Relaxed structures: LaCu2Sb2

In LaCu2Sb2, one Sb atom in 12 (5-fold site) was replaced by P, As or Pb. All runs used one cell of 30 atoms, in which the atoms and the lattice relaxed.

LaCu2Sb2 (Cmme), relaxed in PBEsol:
{"group": "Cmme", "cell": {"a": 6.495, "b": 6.561, "c": 9.958}, "sites": [["Cu", "4a", 0.25, 0, 0], ["Cu", "4g", 0, 0.25, 0.3764], ["La", "4g", 0, 0.25, 0.7586], ["Sb", "4b", 0.25, 0, 0.5], ["Sb", "4g", 0, 0.25, 0.1265]]}

P substituting for Sb (5-fold site) in LaCu2Sb2 (Cmme), 1 in 12, relaxed in PBEsol:
{"group": "Cmm2", "cell": {"a": 6.429, "b": 19.46, "c": 9.968}, "sites": [["Cu", "2a", 0, 0, 0.6352], ["Cu", "2b", 0, 0.5, 0.3743], ["Cu", "4c", 0.25, 0.25, 0.9991], ["Cu", "4e", 0, 0.1659, 0.373], ["Cu", "4e", 0, 0.3318, 0.6333], ["Cu", "8f", 0.2118, 0.0691, 0.9891], ["La", "2a", 0, 0, 0.2563], ["La", "2b", 0, 0.5, 0.7605], ["La", "4e", 0, 0.1662, 0.7647], ["La", "4e", 0, 0.3342, 0.2349], ["P", "2a", 0, 0, 0.8562], ["Sb", "2b", 0, 0.5, 0.1239], ["Sb", "4c", 0.25, 0.25, 0.4999], ["Sb", "4e", 0, 0.1641, 0.1232], ["Sb", "4e", 0, 0.3403, 0.8837], ["Sb", "8f", 0.2487, 0.416, 0.5035]]}

P substituting for Sb (5-fold site) in LaCu2Sb2 (Cmme), 1 in 12, relaxed in r2SCAN:
{"group": "Cmm2", "cell": {"a": 6.491, "b": 19.776, "c": 10.066}, "sites": [["Cu", "2a", 0, 0, 0.365], ["Cu", "2b", 0, 0.5, 0.624], ["Cu", "4c", 0.25, 0.25, 0.0007], ["Cu", "4e", 0, 0.1656, 0.6263], ["Cu", "4e", 0, 0.3313, 0.3689], ["Cu", "8f", 0.2101, 0.0684, 0.0105], ["La", "2a", 0, 0, 0.7403], ["La", "2b", 0, 0.5, 0.2395], ["La", "4e", 0, 0.1666, 0.2355], ["La", "4e", 0, 0.3346, 0.7657], ["P", "2a", 0, 0, 0.144], ["Sb", "2b", 0, 0.5, 0.8749], ["Sb", "4c", 0.25, 0.25, 0.5013], ["Sb", "4e", 0, 0.1639, 0.8763], ["Sb", "4e", 0, 0.3396, 0.1186], ["Sb", "8f", 0.2488, 0.4159, 0.4961]]}

As substituting for Sb (5-fold site) in LaCu2Sb2 (Cmme), 1 in 12, relaxed in PBEsol:
{"group": "Cmm2", "cell": {"a": 6.454, "b": 19.519, "c": 9.969}, "sites": [["As", "2a", 0, 0, 0.1438], ["Cu", "2a", 0, 0, 0.375], ["Cu", "2b", 0, 0.5, 0.6248], ["Cu", "4c", 0.25, 0.25, 0.001], ["Cu", "4e", 0, 0.1664, 0.6262], ["Cu", "4e", 0, 0.3321, 0.3683], ["Cu", "8f", 0.2214, 0.0726, 0.0059], ["La", "2a", 0, 0, 0.7455], ["La", "2b", 0, 0.5, 0.2406], ["La", "4e", 0, 0.1667, 0.2363], ["La", "4e", 0, 0.334, 0.7645], ["Sb", "2b", 0, 0.5, 0.8747], ["Sb", "4c", 0.25, 0.25, 0.4997], ["Sb", "4e", 0, 0.1649, 0.8759], ["Sb", "4e", 0, 0.3391, 0.118], ["Sb", "8f", 0.2481, 0.4156, 0.498]]}

As substituting for Sb (5-fold site) in LaCu2Sb2 (Cmme), 1 in 12, relaxed in r2SCAN:
{"group": "Cmm2", "cell": {"a": 6.509, "b": 19.819, "c": 10.081}, "sites": [["As", "2a", 0, 0, 0.1439], ["Cu", "2a", 0, 0, 0.375], ["Cu", "2b", 0, 0.5, 0.6238], ["Cu", "4c", 0.25, 0.25, 0.001], ["Cu", "4e", 0, 0.1662, 0.6257], ["Cu", "4e", 0, 0.3318, 0.3699], ["Cu", "8f", 0.2202, 0.0722, 0.0055], ["La", "2a", 0, 0, 0.7427], ["La", "2b", 0, 0.5, 0.2406], ["La", "4e", 0, 0.1669, 0.2366], ["La", "4e", 0, 0.3342, 0.7647], ["Sb", "2b", 0, 0.5, 0.8739], ["Sb", "4c", 0.25, 0.25, 0.5005], ["Sb", "4e", 0, 0.1648, 0.8753], ["Sb", "4e", 0, 0.3386, 0.1199], ["Sb", "8f", 0.2481, 0.4156, 0.4977]]}

Pb substituting for Sb (5-fold site) in LaCu2Sb2 (Cmme), 1 in 12, relaxed in PBEsol:
30
Lattice="4.5985 4.5206 0.0063 0.0287 -0.0149 10.1213 9.2706 -4.594 0.0331" pbc="T T T"
Cu 7.15 -2.213 0.025
Cu 4.462 -0.144 0.029
Cu 7.149 2.284 0.047
Cu 2.494 2.424 0.034
Cu 13.591 -0.162 0.05
Sb 9.425 -2.406 1.309
Sb 9.421 2.12 1.318
Sb 4.783 2.169 1.277
La 2.392 -0.045 2.438
La 6.992 -0.062 2.492
La 11.622 -0.089 2.529
Cu 4.649 -2.304 3.8
Cu 9.248 -2.315 3.803
Cu 4.617 2.249 3.77
Sb 2.305 2.244 5.029
Sb 6.93 2.226 5.044
Sb 6.953 -2.321 5.078
Sb 9.255 -0.054 5.113
Sb 13.882 -0.081 5.108
Sb 4.638 -0.023 5.079
Cu 2.331 -0.026 6.312
Cu 11.578 -0.089 6.369
Cu 6.942 -0.042 6.356
La 9.211 -2.317 7.683
La 9.17 2.247 7.676
La 4.55 2.266 7.679
Sb 6.791 0.023 8.85
Sb 11.386 0.023 8.859
Pb 2.144 0.067 8.867
Cu 9.056 -0.163 10.136
